Triclinic BiSe2Cl4 from first principles

This crystal was modelled from BiTe2Br4 (P-1) by replacing Br by Cl, then replacing Te by Se.

VASP relaxed the cell in HSE06+D3, with PBE PAW potentials (Cl, Se, Bi_d), a 450 eV cutoff, Gaussian smearing of 0.02 eV, 25% exact exchange screened at 0.2 1/Å, and energies, forces and stresses corrected to twice the k-points along each axis by r2SCAN's change. That geometry also served for G0W0@r2SCAN (VASP).

Computing times, on virtual CPUs of a shared Intel Xeon server
Method | k-points | One run
HSE06+D3 (VASP) | 2×2×2 | not given
r2SCAN+D3(BJ) (VASP) | 4×4×3 | not given
GLLB-SC (GPAW) | 4×4×3 | 6 min on 2 CPUs
TASK (GPAW) | 4×4×3 | 26 min on 6 CPUs
M06-HF (VASP) | 2×2×2 | not given
G0W0@r2SCAN (VASP) | 2×2×2 | not given
evGW0@PBEsol (VASP) | 2×2×2 | not given
One run is the wall time to compute the 14-atom cell from scratch, at fixed geometry with those k-points, plus any analysis of its bands, orbitals and charges, which differs between methods. Semilocal runs correct the energies, forces and stresses of HSE06+D3 (VASP) for a coarse k-mesh, and a single run's time leaves them out.

The G0W0@r2SCAN gap is rough, as its basis and k-mesh aren't fully converged. Spin-orbit coupling is left out of the properties listed below, though the crystal holds Bi. HSE06+D3 (VASP): In tests on layered crystals, this functional mostly had a layer's own lattice within 1%, but put the layers 2 to 3% too far apart. The HSE06+D3 k-mesh is coarse, which can put its gap about 0.1 eV off.

{"space_group": "P-1 (No. 2)", "abc_angstrom": [7.229, 7.298, 8.708], "angles": [98.29, 98.75, 101.92], "sites": [["Cl", "2i", 0.0831, 0.0154, 0.2447], ["Cl", "2i", 0.409, 0.0839, 0.6752], ["Cl", "2i", 0.4992, 0.3103, 0.1203], ["Cl", "2i", 0.2438, 0.5005, 0.4572], ["Se", "2i", 0.1566, 0.7006, 0.0274], ["Se", "2i", 0.1164, 0.4047, 0.8779], ["Bi", "2i", 0.4259, 0.2161, 0.3877]]}

Property | HSE06+D3 | G0W0@r2SCAN
Band gap (eV) | 1.79 | 2.59
Volume per atom (Å³) | 31.21 | n/a

In HSE06+D3 the valence edge is mainly Cl p; the conduction edge is mainly Se p. The self-consistent evGW0@PBEsol in the program VASP gives a band gap of 2.64 eV. M06-HF typically makes a semiconductor's gap 4.5 eV too wide. The hybrid M06-HF in the program VASP disagrees on the band gap, giving 5.79 eV. Local-orbital vdW-DF-cx in the program SIESTA disagrees on the band gap, giving 1.10 eV.